Relaxed structures: NbWTe4

A uniaxial stress strained NbWTe4 along [1-100]. Positive strain is tensile. The atoms and the rest of the lattice relaxed, so that the only stress is the imposed one.

NbWTe4 (P-6m2), -1% uniaxial strain along [1-100], relaxed in rev-vdW-DF2 (VASP):
{"group": "Amm2", "cell": {"a": 13.932, "b": 3.61, "c": 6.175}, "sites": [["Nb", "2a", 0, 0, 0.3337], ["Te", "4c", 0.1343, 0, 0.668], ["Te", "4c", 0.3707, 0, 0.332], ["W", "2b", 0.5, 0, 0.6663]]}

NbWTe4 (P-6m2), -0.5% uniaxial strain along [1-100], relaxed in rev-vdW-DF2 (VASP):
{"group": "Amm2", "cell": {"a": 13.909, "b": 3.605, "c": 6.206}, "sites": [["Nb", "2a", 0, 0, 0.3333], ["Te", "4c", 0.1343, 0, 0.6672], ["Te", "4c", 0.3706, 0, 0.3328], ["W", "2b", 0.5, 0, 0.6666]]}

NbWTe4 (P-6m2), +0.5% uniaxial strain along [1-100], relaxed in rev-vdW-DF2 (VASP):
{"group": "Amm2", "cell": {"a": 13.867, "b": 3.597, "c": 6.268}, "sites": [["Nb", "2a", 0, 0, 0.6667], ["Te", "4c", 0.1343, 0, 0.3339], ["Te", "4c", 0.3707, 0, 0.6661], ["W", "2b", 0.5, 0, 0.3333]]}

NbWTe4 (P-6m2), +1% uniaxial strain along [1-100], relaxed in rev-vdW-DF2 (VASP):
{"group": "Amm2", "cell": {"a": 13.85, "b": 3.592, "c": 6.299}, "sites": [["Nb", "2a", 0, 0, 0.6668], ["Te", "4c", 0.1342, 0, 0.3345], ["Te", "4c", 0.3707, 0, 0.6656], ["W", "2b", 0.5, 0, 0.3332]]}

NbWTe4 (P-6m2), +1% uniaxial strain along [1-100], other dimensions held, relaxed in rev-vdW-DF2 (VASP):
{"group": "Amm2", "cell": {"a": 13.889, "b": 3.601, "c": 6.299}, "sites": [["Nb", "2a", 0, 0, 0.6667], ["Te", "4c", 0.1338, 0, 0.3342], ["Te", "4c", 0.3711, 0, 0.6658], ["W", "2b", 0.5, 0, 0.3333]]}
